Relaxed structures: In3Ga5Se5S3

In In3Ga5Se5S3, one Se atom in 15 (site 5 of 5) was replaced by P or As. All runs used one cell of 48 atoms, in which the atoms and the lattice relaxed.

In3Ga5Se5S3 (P3m1), relaxed in r2SCAN+D3(BJ)-ATM:
{"group": "P3m1", "cell": {"a": 3.795, "c": 32.538}, "sites": [["Ga", "1a", 0, 0, 0.0365], ["Ga", "1a", 0, 0, 0.4554], ["Ga", "1a", 0, 0, 0.9615], ["Ga", "1c", "2/3", "1/3", 0.2084], ["Ga", "1c", "2/3", "1/3", 0.2832], ["In", "1a", 0, 0, 0.5356], ["In", "1c", "2/3", "1/3", 0.7136], ["In", "1c", "2/3", "1/3", 0.7993], ["S", "1b", "1/3", "2/3", 0.6763], ["S", "1b", "1/3", "2/3", 0.8365], ["S", "1c", "2/3", "1/3", 0.9319], ["Se", "1b", "1/3", "2/3", 0.1735], ["Se", "1b", "1/3", "2/3", 0.3182], ["Se", "1c", "2/3", "1/3", 0.0714], ["Se", "1c", "2/3", "1/3", 0.4202], ["Se", "1c", "2/3", "1/3", 0.5783]]}

In3Ga5Se5S3 (P3m1), relaxed in HSE06+D3(BJ):
{"group": "P3m1", "cell": {"a": 3.762, "c": 31.526}, "sites": [["Ga", "1a", 0, 0, 0.0377], ["Ga", "1a", 0, 0, 0.4545], ["Ga", "1a", 0, 0, 0.9605], ["Ga", "1c", "2/3", "1/3", 0.2075], ["Ga", "1c", "2/3", "1/3", 0.2846], ["In", "1a", 0, 0, 0.5368], ["In", "1c", "2/3", "1/3", 0.7121], ["In", "1c", "2/3", "1/3", 0.7998], ["S", "1b", "1/3", "2/3", 0.6738], ["S", "1b", "1/3", "2/3", 0.8381], ["S", "1c", "2/3", "1/3", 0.9299], ["Se", "1b", "1/3", "2/3", 0.1714], ["Se", "1b", "1/3", "2/3", 0.3208], ["Se", "1c", "2/3", "1/3", 0.0739], ["Se", "1c", "2/3", "1/3", 0.4181], ["Se", "1c", "2/3", "1/3", 0.5807]]}

P substituting for Se (site 5 of 5) in In3Ga5Se5S3 (P3m1), 1 in 15, relaxed in r2SCAN+D3(BJ):
{"group": "P31m", "cell": {"a": 6.58, "c": 31.936}, "sites": [["Ga", "1a", 0, 0, 0.2096], ["Ga", "1a", 0, 0, 0.2858], ["Ga", "2b", "1/3", "2/3", 0.2096], ["Ga", "2b", "1/3", "2/3", 0.2858], ["Ga", "3c", 0, 0.6655, 0.4562], ["Ga", "3c", 0, 0.6667, 0.9605], ["Ga", "3c", 0, 0.6667, 0.0368], ["In", "1a", 0, 0, 0.7103], ["In", "1a", 0, 0, 0.7975], ["In", "2b", "1/3", "2/3", 0.7102], ["In", "2b", "1/3", "2/3", 0.7974], ["In", "3c", 0, 0.682, 0.5381], ["P", "1a", 0, 0, 0.5794], ["S", "1a", 0, 0, 0.9305], ["S", "2b", "1/3", "2/3", 0.9305], ["S", "3c", 0, 0.3329, 0.6726], ["S", "3c", 0, 0.3334, 0.8354], ["Se", "1a", 0, 0, 0.0723], ["Se", "1a", 0, 0, 0.4206], ["Se", "2b", "1/3", "2/3", 0.0723], ["Se", "2b", "1/3", "2/3", 0.4203], ["Se", "2b", "1/3", "2/3", 0.5787], ["Se", "3c", 0, 0.3333, 0.1741], ["Se", "3c", 0, 0.3334, 0.3211]]}

P substituting for Se (site 5 of 5) in In3Ga5Se5S3 (P3m1), 1 in 15, relaxed in rVV10:
{"group": "P31m", "cell": {"a": 6.737, "c": 31.787}, "sites": [["Ga", "1a", 0, 0, 0.2084], ["Ga", "1a", 0, 0, 0.2865], ["Ga", "2b", "1/3", "2/3", 0.2084], ["Ga", "2b", "1/3", "2/3", 0.2864], ["Ga", "3c", 0, 0.6657, 0.4556], ["Ga", "3c", 0, 0.6667, 0.9592], ["Ga", "3c", 0, 0.6667, 0.0374], ["In", "1a", 0, 0, 0.7097], ["In", "1a", 0, 0, 0.7988], ["In", "2b", "1/3", "2/3", 0.7096], ["In", "2b", "1/3", "2/3", 0.7987], ["In", "3c", 0, 0.6836, 0.5395], ["P", "1a", 0, 0, 0.5812], ["S", "1a", 0, 0, 0.9287], ["S", "2b", "1/3", "2/3", 0.9288], ["S", "3c", 0, 0.3327, 0.6715], ["S", "3c", 0, 0.3335, 0.8371], ["Se", "1a", 0, 0, 0.0738], ["Se", "1a", 0, 0, 0.4188], ["Se", "2b", "1/3", "2/3", 0.0738], ["Se", "2b", "1/3", "2/3", 0.4186], ["Se", "2b", "1/3", "2/3", 0.5801], ["Se", "3c", 0, 0.3333, 0.1719], ["Se", "3c", 0, 0.3334, 0.3227]]}

P substituting for Se (site 5 of 5) in In3Ga5Se5S3 (P3m1), 1 in 15, relaxed in r2SCAN+D3(BJ)-ATM:
{"group": "P31m", "cell": {"a": 6.587, "c": 32.089}, "sites": [["Ga", "1a", 0, 0, 0.2099], ["Ga", "1a", 0, 0, 0.2858], ["Ga", "2b", "1/3", "2/3", 0.2099], ["Ga", "2b", "1/3", "2/3", 0.2857], ["Ga", "3c", 0, 0.6656, 0.4565], ["Ga", "3c", 0, 0.6667, 0.9606], ["Ga", "3c", 0, 0.6667, 0.0366], ["In", "1a", 0, 0, 0.7103], ["In", "1a", 0, 0, 0.7972], ["In", "2b", "1/3", "2/3", 0.7102], ["In", "2b", "1/3", "2/3", 0.7971], ["In", "3c", 0, 0.6819, 0.538], ["P", "1a", 0, 0, 0.579], ["S", "1a", 0, 0, 0.9308], ["S", "2b", "1/3", "2/3", 0.9308], ["S", "3c", 0, 0.3329, 0.6729], ["S", "3c", 0, 0.3334, 0.8349], ["Se", "1a", 0, 0, 0.0719], ["Se", "1a", 0, 0, 0.421], ["Se", "2b", "1/3", "2/3", 0.0719], ["Se", "2b", "1/3", "2/3", 0.4207], ["Se", "2b", "1/3", "2/3", 0.5783], ["Se", "3c", 0, 0.3333, 0.1746], ["Se", "3c", 0, 0.3334, 0.3209]]}

As substituting for Se (site 5 of 5) in In3Ga5Se5S3 (P3m1), 1 in 15, relaxed in r2SCAN+D3(BJ):
{"group": "P31m", "cell": {"a": 6.556, "c": 32.308}, "sites": [["As", "1a", 0, 0, 0.5841], ["Ga", "1a", 0, 0, 0.2085], ["Ga", "1a", 0, 0, 0.2838], ["Ga", "2b", "1/3", "2/3", 0.2085], ["Ga", "2b", "1/3", "2/3", 0.2837], ["Ga", "3c", 0, 0.6664, 0.4545], ["Ga", "3c", 0, "2/3", 0.0369], ["Ga", "3c", 0, 0.6667, 0.9614], ["In", "1a", 0, 0, 0.7131], ["In", "1a", 0, 0, 0.7993], ["In", "2b", "1/3", "2/3", 0.7134], ["In", "2b", "1/3", "2/3", 0.7996], ["In", "3c", 0, 0.6844, 0.5352], ["S", "1a", 0, 0, 0.9315], ["S", "2b", "1/3", "2/3", 0.9315], ["S", "3c", 0, 0.3329, 0.8372], ["S", "3c", 0, 0.334, 0.6758], ["Se", "1a", 0, 0, 0.0721], ["Se", "1a", 0, 0, 0.4187], ["Se", "2b", "1/3", "2/3", 0.0721], ["Se", "2b", "1/3", "2/3", 0.4189], ["Se", "2b", "1/3", "2/3", 0.5772], ["Se", "3c", 0, 0.3333, 0.1732], ["Se", "3c", 0, 0.3334, 0.3189]]}

As substituting for Se (site 5 of 5) in In3Ga5Se5S3 (P3m1), 1 in 15, relaxed in rVV10:
{"group": "P31m", "cell": {"a": 6.74, "c": 31.886}, "sites": [["As", "1a", 0, 0, 0.5849], ["Ga", "1a", 0, 0, 0.2079], ["Ga", "1a", 0, 0, 0.2858], ["Ga", "2b", "1/3", "2/3", 0.2079], ["Ga", "2b", "1/3", "2/3", 0.2857], ["Ga", "3c", 0, 0.6658, 0.4544], ["Ga", "3c", 0, 0.6667, 0.9597], ["Ga", "3c", 0, 0.6667, 0.0377], ["In", "1a", 0, 0, 0.7112], ["In", "1a", 0, 0, 0.8], ["In", "2b", "1/3", "2/3", 0.7107], ["In", "2b", "1/3", "2/3", 0.7996], ["In", "3c", 0, 0.6823, 0.538], ["S", "1a", 0, 0, 0.9293], ["S", "2b", "1/3", "2/3", 0.9294], ["S", "3c", 0, 0.3325, 0.6728], ["S", "3c", 0, 0.3338, 0.8379], ["Se", "1a", 0, 0, 0.0739], ["Se", "1a", 0, 0, 0.4177], ["Se", "2b", "1/3", "2/3", 0.0739], ["Se", "2b", "1/3", "2/3", 0.4176], ["Se", "2b", "1/3", "2/3", 0.579], ["Se", "3c", 0, 0.3333, 0.1716], ["Se", "3c", 0, 0.3334, 0.3219]]}

As substituting for Se (site 5 of 5) in In3Ga5Se5S3 (P3m1), 1 in 15, relaxed in r2SCAN+D3(BJ)-ATM:
{"group": "P31m", "cell": {"a": 6.561, "c": 32.512}, "sites": [["As", "1a", 0, 0, 0.5837], ["Ga", "1a", 0, 0, 0.2085], ["Ga", "1a", 0, 0, 0.2834], ["Ga", "2b", "1/3", "2/3", 0.2085], ["Ga", "2b", "1/3", "2/3", 0.2834], ["Ga", "3c", 0, 0.6665, 0.4546], ["Ga", "3c", 0, 0.6667, 0.0368], ["Ga", "3c", 0, 0.6667, 0.9617], ["In", "1a", 0, 0, 0.7135], ["In", "1a", 0, 0, 0.7993], ["In", "2b", "1/3", "2/3", 0.7138], ["In", "2b", "1/3", "2/3", 0.7996], ["In", "3c", 0, 0.6847, 0.5349], ["S", "1a", 0, 0, 0.932], ["S", "2b", "1/3", "2/3", 0.932], ["S", "3c", 0, 0.3329, 0.837], ["S", "3c", 0, 0.334, 0.6764], ["Se", "1a", 0, 0, 0.0718], ["Se", "1a", 0, 0, 0.4189], ["Se", "2b", "1/3", "2/3", 0.0718], ["Se", "2b", "1/3", "2/3", 0.4192], ["Se", "2b", "1/3", "2/3", 0.5767], ["Se", "3c", 0, 0.3333, 0.1734], ["Se", "3c", 0, 0.3334, 0.3183]]}
